Relaxed structures: Cu4ZnCdO8

In Cu4ZnCdO8, every Cu atom was replaced by Ag or Au. Each began in the structure of Cu4ZnCdO8, and the atoms and the lattice relaxed within its symmetry.

Cu4ZnCdO8 (F-43m), spin-polarized, relaxed in LDA (Quantum ESPRESSO) (doubtful):
{"group": "F-43m", "cell": {"a": 8.334}, "sites": [["Cd", "4a", 0, 0, 0], ["Cu", "16e", 0.1236, 0.1236, 0.3764], ["O", "16e", 0.1135, 0.1135, 0.6135], ["O", "16e", 0.1447, 0.1447, 0.1447], ["Zn", "4d", 0.25, 0.25, 0.75]]}

Ag4ZnCdO8 (F-43m), unstable to distortion according to a learned potential, relaxed in PBEsol (VASP):
{"group": "F-43m", "cell": {"a": 8.967}, "sites": [["Ag", "16e", 0.1222, 0.1222, 0.3778], ["Cd", "4a", 0, 0, 0], ["O", "16e", 0.1208, 0.1208, 0.6208], ["O", "16e", 0.1411, 0.1411, 0.1411], ["Zn", "4d", 0.25, 0.25, 0.75]]}

Au4ZnCdO8 (F-43m), unstable to distortion according to a learned potential, relaxed in PBEsol (VASP):
{"group": "F-43m", "cell": {"a": 9.106}, "sites": [["Au", "16e", 0.1217, 0.1217, 0.3783], ["Cd", "4a", 0, 0, 0], ["O", "16e", 0.1205, 0.1205, 0.6205], ["O", "16e", 0.1427, 0.1427, 0.1427], ["Zn", "4d", 0.25, 0.25, 0.75]]}

Au4ZnCdO8 (F-43m), unstable to distortion according to a learned potential, relaxed in LDA (Quantum ESPRESSO):
{"group": "F-43m", "cell": {"a": 9.007}, "sites": [["Au", "16e", 0.1216, 0.1216, 0.3784], ["Cd", "4a", 0, 0, 0], ["O", "16e", 0.1215, 0.1215, 0.6215], ["O", "16e", 0.1417, 0.1417, 0.1417], ["Zn", "4d", 0.25, 0.25, 0.75]]}

Ag4ZnCdO8 (F-43m), held on the lattice of Cu4ZnCdO8, relaxed in r2SCAN (VASP):
{"group": "F-43m", "cell": {"a": 8.448}, "sites": [["Ag", "16e", 0.1205, 0.1205, 0.3795], ["Cd", "4a", 0, 0, 0], ["O", "16e", 0.125, 0.125, 0.625], ["O", "16e", 0.1392, 0.1392, 0.1392], ["Zn", "4d", 0.25, 0.25, 0.75]]}

Ag4ZnCdO8 (F-43m), held on the lattice of Cu4ZnCdO8, relaxed in PBEsol (VASP):
{"group": "F-43m", "cell": {"a": 8.441}, "sites": [["Ag", "16e", 0.1207, 0.1207, 0.3793], ["Cd", "4a", 0, 0, 0], ["O", "16e", 0.1244, 0.1244, 0.6244], ["O", "16e", 0.1392, 0.1392, 0.1392], ["Zn", "4d", 0.25, 0.25, 0.75]]}
